Relaxed structures: Li2CoMn3O8

In Li2CoMn3O8, every Co atom was replaced by Fe, Ni or Cu. Each began in the structure of Li2CoMn3O8, and the atoms and the lattice relaxed within its symmetry.

Li2FeMn3O8 (R3m), spin-polarized, unstable to distortion according to a learned potential, relaxed in PBEsol (VASP):
{"group": "R3m", "cell": {"a": 5.68, "c": 14.211}, "sites": [["Fe", "3a", 0, 0, 0.8802], ["Li", "3a", 0, 0, 0.1195], ["Li", "3a", 0, 0, 0.498], ["Mn", "9b", 0.0055, 0.5027, 0.0013], ["O", "3a", 0, 0, 0.262], ["O", "3a", 0, 0, 0.7418], ["O", "9b", 0.0216, 0.5108, 0.26], ["O", "9b", 0.1802, 0.3603, 0.0715]]}

Li2NiMn3O8 (R3m), spin-polarized, relaxed in PBEsol (VASP):
{"group": "R3m", "cell": {"a": 5.67, "c": 14.332}, "sites": [["Li", "3a", 0, 0, 0.1197], ["Li", "3a", 0, 0, 0.4973], ["Mn", "9b", 0.0034, 0.5017, 0.0011], ["Ni", "3a", 0, 0, 0.8842], ["O", "3a", 0, 0, 0.2622], ["O", "3a", 0, 0, 0.7398], ["O", "9b", 0.0241, 0.512, 0.261], ["O", "9b", 0.1799, 0.3598, 0.0702]]}

Li2CuMn3O8 (R3m), spin-polarized, relaxed in PBEsol (VASP):
{"group": "R3m", "cell": {"a": 5.689, "c": 14.281}, "sites": [["Cu", "3a", 0, 0, 0.1169], ["Li", "3a", 0, 0, 0.5024], ["Li", "3a", 0, 0, 0.88], ["Mn", "9b", 0.168, 0.3361, 0.3322], ["O", "3a", 0, 0, 0.26], ["O", "3a", 0, 0, 0.7377], ["O", "9b", 0.0267, 0.5133, 0.2635], ["O", "9b", 0.1817, 0.3635, 0.0719]]}
